Relaxed structures: AlBNSb

Films of AlBNSb with (11-20) faces were cut to different thicknesses. Each has the bulk's composition, and bare surfaces. Indices refer to the conventional cell of the ordered crystal (R3m). The in-plane lattice was held at the bulk's, and all atoms relaxed.

The (11-20) surface of AlBNSb (R3m), 5.1 Å film, relaxed in PBEsol (VASP):
12
Lattice="6.1032 0.0062 0 -1.8945 5.5673 0 0 0 16.3974" pbc="T T F"
Sb 5.396 0.683 6.078
B -0.478 2.844 6.696
N 0.752 3.513 6.72
Al 0.985 5.361 6.8
B 0.313 0.274 8.199
N 1.811 0.705 8.199
Al 1.625 2.66 8.199
Sb 4.09 3.602 8.199
Al 0.985 5.361 9.598
B -0.478 2.844 9.701
N 0.752 3.513 9.678
Sb 5.396 0.683 10.319

The (11-20) surface of AlBNSb (R3m), 6.8 Å film, relaxed in PBEsol (VASP):
16
Lattice="6.1032 0.0062 0 -1.8945 5.5673 0 0 0 18.0961" pbc="T T F"
Sb 5.412 0.726 5.94
B -0.45 2.816 6.744
N 0.783 3.513 6.861
Al 1.092 5.354 6.928
B 0.303 0.245 8.04
N 1.797 0.654 8.191
Sb 4.147 3.586 8.218
Al 1.646 2.613 8.256
Al 0.699 5.396 9.841
Sb 5.095 0.802 9.878
N 0.85 3.437 9.905
B -0.645 3.029 10.056
N 1.73 0.73 11.235
Al 2.039 2.57 11.168
B 0.497 0.033 11.352
Sb 4.465 3.51 12.156

The (11-20) surface of AlBNSb (R3m), 8.5 Å film, relaxed in PBEsol (VASP):
20
Lattice="6.1032 0.0062 0 -1.8945 5.5673 0 0 0 19.7948" pbc="T T F"
Sb 5.47 0.712 5.987
B -0.387 2.838 6.698
N 0.835 3.526 6.867
Al 1.139 5.368 6.994
B 0.323 0.229 8.088
Sb 4.144 3.572 8.087
N 1.817 0.658 8.286
Al 1.659 2.625 8.299
Sb 5.117 0.756 9.897
B -0.69 2.983 9.897
N 0.804 3.383 9.897
Al 0.65 5.373 9.897
N 1.817 0.658 11.508
Al 1.659 2.625 11.496
B 0.323 0.229 11.707
Sb 4.144 3.572 11.708
Al 1.139 5.368 12.8
N 0.835 3.526 12.928
B -0.387 2.838 13.097
Sb 5.47 0.712 13.808

The (11-20) surface of AlBNSb (R3m), 10.2 Å film, relaxed in PBEsol (VASP):
24
Lattice="6.1032 0.0062 0 -1.8945 5.5673 0 0 0 21.4935" pbc="T T F"
Sb 5.508 0.72 5.94
B -0.344 2.82 6.721
N 0.863 3.526 6.924
Al 1.173 5.373 7.019
B 0.359 0.233 8.035
Sb 4.175 3.577 8.093
N 1.839 0.662 8.307
Al 1.695 2.63 8.357
Sb 5.105 0.754 9.784
B -0.69 2.974 9.918
Al 0.651 5.383 9.939
N 0.815 3.391 9.97
N 1.763 0.608 11.524
B 0.257 0.19 11.576
Al 1.598 2.599 11.555
Sb 4.158 3.538 11.71
Al 0.748 5.414 13.137
N 0.891 3.446 13.187
Sb 5.122 0.793 13.4
B -0.588 3.017 13.458
Al 2.121 2.59 14.475
N 1.811 0.743 14.569
B 0.603 0.036 14.772
Sb 4.56 3.504 15.554
